Computed properties of LiZrPdGa (F-43m)

LiZrPdGa was built from LiTiPdGa (F-43m) by replacing Ti by Zr.

Method
The geometry is from r2SCAN (VASP, 520 eV cutoff) under symmetry constraints. Single-point runs followed with the hybrid HSE06 (VASP).

Computing times, on virtual CPUs of a shared Intel Xeon server
Method | k-points | One run
r2SCAN (VASP) | 8×8×8 | 62 s on 1 CPU
TPSS (VASP) | 8×8×8 | 7.3 min on 1 CPU
r2SCAN0 (VASP) | 5×5×5 | 3.1 min on 6 CPUs
HSE06 (VASP) | 5×5×5 | 4.4 min on 6 CPUs
One run is the wall time to compute the 4-atom cell from scratch, at fixed geometry with those k-points, plus any analysis of its bands, orbitals and charges, which differs between methods.

A mobility here is the drift mobility that phonons alone allow, with no impurities, defects or alloy disorder; a Hall mobility can be 0.6 to 2 times that. It is from the Boltzmann equation at the r2SCAN geometry, with bands fitted to a separate HSE06 run and spin–orbit coupling added. The phonons and couplings are PBEsol's, as the program for them takes no meta-GGA. The phonons are adjusted to match the speeds of sound and zone-centre vibrations of r2SCAN (VASP), and PBEsol's permittivity is lowered by a rule tuned to measured ones. In tests with r2SCAN the mobility was 0.7 to 1.2 times the highest measured one for the purest crystals (Si, Ge, GaAs and InP). Across 33 crystals this ratio was typically 1.3, as it was with PBEsol, and between 0.8 and 5 in four cases out of five. A change of under about 10% can be numerical.

Structure
{"space_group": "F-43m (No. 216)", "abc_angstrom": [6.301, 6.301, 6.301], "angles": [90, 90, 90], "sites": [["Li", "4a", 0, 0, 0], ["Zr", "4c", 0.25, 0.25, 0.25], ["Ga", "4d", 0.25, 0.25, 0.75], ["Pd", "4b", 0, 0, 0.5]]}

Stability
At 0 K, r2SCAN finds no imaginary vibration at the zone centre.

Properties
Property | r2SCAN | HSE06
Band gap (eV) | 0.99 | 1.12
Formation energy (eV/atom) | −0.689 | n/a
Volume per atom (Å³) | 15.64 | n/a
Electron mobility at 300 K (mean over directions), in cm²/(V s) | 61.6 | n/a

In r2SCAN the gap is indirect; the valence edge is mainly Zr d and Pd p; the conduction edge is mainly Pd d and Zr d. r2SCAN0 typically makes a semiconductor's gap 0.7 eV too wide. The hybrid r2SCAN0 in the program VASP disagrees on the band gap, giving 1.88 eV.